Computed properties of ScAg3Zn2 (P63/mmc)

The starting structure is a calculated one from the Alexandria database (agm003435448).

The geometry is from r2SCAN (our DFT code, 500 eV cutoff) under symmetry constraints. Single-point runs followed with the hybrid HSE06 (our DFT code). Values from PBEsol (our DFT code) and the machine-learned potential SevenNet-0 follow a separate relaxation.

Computing times, on virtual CPUs of a shared AMD EPYC server
Method | k-points | One run
r2SCAN (our DFT code) | 9×9×3 | 57 s on 1 CPU
r2SCAN (VASP) | 9×9×3 | not given
PBEsol (our DFT code) | 9×9×3 | 31 s on 1 CPU
r2SCAN+D3(BJ)-ATM (our DFT code) | 9×9×3 | 32 s on 1 CPU
HSE06 (our DFT code) | 9×9×3 | 1.9 min on 12 CPUs
SevenNet-0 | n/a | under 1 s on 1 CPU
One run is the wall time to compute the 12-atom cell from scratch, at fixed geometry with those k-points, plus any analysis of its bands, orbitals and charges, which differs between methods.

HSE06 tends to make a metal's bands too wide and its moments too large, so a GGA is often nearer to measurement. The density of states is a broadened average over interpolated bands, and can be 20% or more from the value at the Fermi level itself.

The crystal is hexagonal (P63/mmc). Its primitive cell in extended XYZ format, in Å:
12
Lattice="4.4936 0 0 -2.2468 3.8916 0 0 0 11.8123" pbc="T T T"
Sc 0 0 2.953
Sc 0 0 8.859
Zn 0 2.594 7.319
Zn 2.247 1.297 4.493
Zn 2.247 1.297 1.413
Zn 0 2.594 10.399
Ag 0 0 0
Ag 0 0 5.906
Ag 0 2.594 1.387
Ag 2.247 1.297 10.425
Ag 2.247 1.297 7.294
Ag 0 2.594 4.519

Formation energy (eV/atom): r2SCAN gives −0.157, PBEsol gives −0.183, SevenNet-0 gives −0.203
Volume per atom (Å³): r2SCAN gives 17.21, PBEsol gives 16.79, SevenNet-0 gives 17.63
Bulk modulus (GPa): PBEsol gives 93, SevenNet-0 gives 80
Density of states within 0.4 eV of E_F (states/eV per atom): r2SCAN gives 0.47, HSE06 gives 0.41, PBEsol gives 0.50
Highest phonon at Γ (cm⁻¹): PBEsol gives 214, SevenNet-0 gives 188

It has no band gap in r2SCAN. It has none in HSE06 either.

At 0 K, PBEsol finds no imaginary vibration at the zone centre.